Crystal record: TaNbW2S8 (Cmm2)

This crystal was derived from TaNbW2O8 (Cmm2; itself made from NbO2 by substitution) by replacing O by S.

Method
Structure relaxed by r2SCAN in the program VASP. Relaxed separately: PBEsol (VASP) and the machine-learned potential PET-MAD-S 1.6.

Computing times, on virtual CPUs of a shared server
Method | k-points | One run
r2SCAN (VASP) | 6×6×5 | not given
r2SCAN (GPAW) | 6×6×5 | 7 min on 8 CPUs
PBEsol (VASP) | 6×6×5 | not given
PET-MAD-S 1.6 | n/a | under 1 s on 1 CPU
One run is the wall time to compute the 12-atom cell from scratch, at fixed geometry with those k-points, plus any analysis of its bands, orbitals and charges, which differs between methods.

The density of states is a broadened average over interpolated bands, and can be 20% or more from the value at the Fermi level itself. The formation energy's elemental references include the S8 molecule.

Properties
Property | r2SCAN | PBEsol | PET-MAD-S 1.6
Formation energy (eV/atom) | −0.813 | −0.732 | n/a
Volume per atom (Å³) | 19.62 | 19.17 | 19.36
Density of states within 0.4 eV of E_F (states/eV per atom) | 0.37 | 0.44 | n/a

It has no band gap in r2SCAN, and the states at the Fermi level are mainly W d and S p.

Stability
At 0 K, PET-MAD-S 1.6 finds it unstable, with imaginary vibration at the zone centre (down to 61i cm⁻¹).

Structure
The crystal is orthorhombic (Cmm2). Its primitive cell in POSCAR format:
TaNbW2S8
1.0
-4.1827 0 4.189
-4.1827 0 -4.189
0 -6.7198 0
S Nb Ta W
8 1 1 2
Direct
0.2841 0.7159 0.0003
0.7837 0.7837 0.2486
0.7159 0.2841 0.0003
0.2163 0.2163 0.2486
0.3077 0.6923 0.4932
0.8055 0.8055 0.7577
0.6923 0.3077 0.4932
0.1945 0.1945 0.7577
0 0 0.4724
0.5 0.5 0.7768
0.5 0.5 0.2161
0 0 0.0351